NiPdPt6Ge4 (Pm)

This crystal was derived from PdPt3Ge2 (Pmc21) by replacing 50% of the Pd by Ni in an ordered pattern.

We optimised the atoms and lattice with plane-wave r2SCAN in our DFT code, keeping the symmetry. For comparison we relaxed it with the hybrid HSE06 (our DFT code), PBEsol (our DFT code) and SOGGA (VASP).

Computing times, on virtual CPUs of a shared AMD EPYC server
Method | k-points | One run
r2SCAN (our DFT code) | 8×4×5 | 3.5 min on 1 CPU
PBEsol (our DFT code) | 8×4×5 | 2.3 min on 1 CPU
SOGGA (VASP) | 8×4×5 | not given
r2SCAN+rVV10 (our DFT code) | 8×4×5 | 2.1 min on 1 CPU
HSE06 (our DFT code) | 8×4×5 | 2.1 min on 8 CPUs
One run is the wall time to compute the 12-atom cell from scratch, at fixed geometry with those k-points, plus any analysis of its bands, orbitals and charges, which differs between methods.

The properties listed below are for a state with no moment on Ni. HSE06 tends to make a metal's bands too wide and its moments too large, so a GGA is often nearer to measurement. SOGGA is a GGA for solids, which keeps the gradient expansion to second order. The density of states is a broadened average over interpolated bands, and can be 20% or more from the value at the Fermi level itself.

Property | r2SCAN | HSE06 | PBEsol | SOGGA
Formation energy (eV/atom) | −0.363 | −0.530 | −0.383 | −0.406
Volume per atom (Å³) | 15.31 | 15.13 | 14.96 | 14.73
Bulk modulus (GPa) | 174 | n/a | 190 | n/a
Density of states within 0.4 eV of E_F (states/eV per atom) | 0.25 | 0.15 | 0.33 | 0.35
Shear modulus (GPa) | 24 | n/a | 40 | n/a
Debye temperature from elasticity (K) | 176 | n/a | 223 | n/a

It has no band gap in r2SCAN. It has none in HSE06 either. The machine-learned potential SevenNet-0 has no result, as it relaxes the crystal to another structure.

At 0 K, PBEsol finds no imaginary vibration at the zone centre. Its r2SCAN energy of mixing from PdPt3Ge2 and NiPt3Ge2 in the Pmc21 structure is +3 meV/atom.

The crystal is monoclinic (Pm). Its primitive cell in extended XYZ format, in Å:
12
Lattice="3.585 0 0 0 7.7869 -0.0853 0 -0.0713 6.5834" pbc="T T T"
Ge 0 2.785 1.337
Ge 0 4.924 4.609
Ge 1.792 0.977 4.638
Ge 1.792 6.711 1.321
Ni 0 0.723 6.499
Pd 0 7.074 3.249
Pt 0 2.629 3.839
Pt 0 5.069 0.499
Pt 1.792 1.201 2.125
Pt 1.792 6.56 5.485
Pt 1.792 2.897 6.128
Pt 1.792 4.707 2.78